Relaxed structures: Ti3MoN2

Biaxial strain was applied to Ti3MoN2 in the (001) plane. Positive strain is tensile. Indices refer to the conventional cell of the ordered crystal (Imm2). On the tetragonal axes of the simpler crystal in which Ti and Mo aren't told apart, (001) is of the type {001}. The atoms and the rest of the lattice relaxed, so that the only stress is the imposed one.

Ti3MoN2 (Imm2), -1% biaxial strain in the (001) plane, relaxed in PBE:
{"group": "Imm2", "cell": {"a": 4.126, "b": 4.148, "c": 8.708}, "sites": [["Mo", "2b", 0, 0.5, 0.4826], ["N", "2a", 0, 0, 0.0033], ["N", "2b", 0, 0.5, 0.2449], ["Ti", "2a", 0, 0, 0.2384], ["Ti", "2a", 0, 0, 0.7657], ["Ti", "2b", 0, 0.5, 0.0152]]}

Ti3MoN2 (Imm2), -2% biaxial strain in the (001) plane, relaxed in PBE:
{"group": "Imm2", "cell": {"a": 4.084, "b": 4.106, "c": 8.776}, "sites": [["Mo", "2b", 0, 0.5, 0.4817], ["N", "2a", 0, 0, 0.0035], ["N", "2b", 0, 0.5, 0.2448], ["Ti", "2a", 0, 0, 0.2379], ["Ti", "2a", 0, 0, 0.7666], ["Ti", "2b", 0, 0.5, 0.0155]]}

Ti3MoN2 (Imm2), -3% biaxial strain in the (001) plane, relaxed in PBE:
{"group": "Imm2", "cell": {"a": 4.042, "b": 4.064, "c": 8.842}, "sites": [["Mo", "2b", 0, 0.5, 0.481], ["N", "2a", 0, 0, 0.0036], ["N", "2b", 0, 0.5, 0.2448], ["Ti", "2a", 0, 0, 0.2374], ["Ti", "2a", 0, 0, 0.7674], ["Ti", "2b", 0, 0.5, 0.0158]]}

Ti3MoN2 (Imm2), -3% biaxial strain in the (001) plane, other dimensions held, relaxed in PBE:
{"group": "Imm2", "cell": {"a": 4.042, "b": 4.064, "c": 8.635}, "sites": [["Mo", "2b", 0, 0.5, 0.4844], ["N", "2a", 0, 0, 0.0036], ["N", "2b", 0, 0.5, 0.2446], ["Ti", "2a", 0, 0, 0.2404], ["Ti", "2a", 0, 0, 0.7639], ["Ti", "2b", 0, 0.5, 0.0132]]}
